Magnetic moments of PrV4Ir4Al4 (I4/mmm)

The starting structure is that of TbCu4Al8 (I4/mmm), with Tb replaced by Pr, the Al on one of its sites replaced by V, and Cu replaced by Ir.

VASP relaxed the atoms and the lattice in PBE, with PBE PAW potentials (Al, V_pv, Pr_3, Ir), a 520 eV cutoff, Gaussian smearing of 0.1 eV and 4×4×3 k-points along the computed cell's own vectors. The spins are collinear and spin–orbit coupling is left out, so no moment has an orbital part. An atom's moment is the part within a sphere round it, so the atoms' moments needn't add up to the cell's. In a test, such moments on V to Ni lay typically 0.2 to 0.4 μB from measured ordered moments. In a test, a search of spin orders like the one below ended with antiparallel spins for three in four known antiferromagnets, and with parallel ones for seven in eight ferromagnets.

Computing times, on virtual CPUs of a shared Intel Xeon server
Method | k-points | Work | Runs | Total CPU time
PBE (VASP) | 4×4×3 | 1 cell of 26 atoms, relaxed | 8 | 5.9 h
A total includes any relaxation, mostly from another method's geometry, and further runs for band edges, spin states, other properties or references, whose cells and meshes can differ.

The 4f electrons of Pr are frozen in the core, as in Pr³⁺, so no computed moment includes theirs. By Hund's rules the free ion has 3.2 μB, from spin and orbit together, and a crystal's field can lower that. The PBE formation energy is against the pure elements, each relaxed by the same method, and has no fitted corrections. In a test on known compounds, such values lay typically 0.05 eV per atom from measured enthalpies, and over 0.18 in one case of ten. It doesn't show whether the crystal is stable against other compounds.

The crystal is tetragonal (I4/mmm). Its 26-atom cell in JSON:
{"lattice_angstrom": [[4.3448, -4.3448, -2.7628], [-4.3448, -4.3448, 2.7628], [-8.6896, 0.0, -5.5255]], "species": ["Al", "Al", "Al", "Al", "Al", "Al", "Al", "Al", "V", "V", "V", "V", "V", "V", "V", "V", "Pr", "Pr", "Ir", "Ir", "Ir", "Ir", "Ir", "Ir", "Ir", "Ir"], "fractional": [[0.1744, 0.8256, 0.8256], [0.3256, 0.6744, 0.6744], [0.3488, 0.3488, 0.0], [0.6512, 0.6512, 0.0], [0.6744, 0.3256, 0.3256], [0.8256, 0.1744, 0.1744], [0.8488, 0.8488, 0.5], [0.1512, 0.1512, 0.5], [0.642, 0.358, 0.858], [0.858, 0.142, 0.642], [0.5341, 0.0341, 0.75], [0.9659, 0.4659, 0.75], [0.142, 0.858, 0.358], [0.358, 0.642, 0.142], [0.0341, 0.5341, 0.25], [0.4659, 0.9659, 0.25], [0.0, 0.0, 0.0], [0.5, 0.5, 0.5], [0.0, 0.5, 0.0], [0.75, 0.75, 0.75], [0.5, 0.0, 0.0], [0.25, 0.25, 0.75], [0.5, 0.0, 0.5], [0.25, 0.25, 0.25], [0.0, 0.5, 0.5], [0.75, 0.75, 0.25]]}

Spin moments in μB, without the 4f electrons of Pr, in the same order of atoms:
PBE: 0.00 0.00 0.00 0.00 0.00 0.00 0.00 0.00 0.54 0.54 0.60 0.60 −0.54 −0.54 −0.60 −0.60 0.00 0.00 0.00 0.01 0.00 0.01 0.00 −0.01 0.00 −0.01

Property | Method and value
Net spin moment of the 26-atom cell, without the 4f electrons of Pr | PBE gives 0.00 μB
Formation energy | PBE gives −0.482 eV/atom
Volume | PBE gives 16.05 Å³ per atom

In PBE the state given has antiparallel spins that cancel, and no gap or one of under 0.1 eV. Its spins started with sizes of 2.5 μB on V. The cell was doubled to hold this order. The crystal was first relaxed from a start with parallel spins, and two other patterns of signs were then tried at that geometry. The lower lay 8 meV per atom of V below the first state, so it was relaxed in its turn and is the one given. The first had parallel spins, with a net moment of 4.01 μB for this cell. So small a difference leaves the true order open. The relaxation kept the symmetry of the atoms and their starting spins. Any distortions of under 0.02 Å were then averaged out.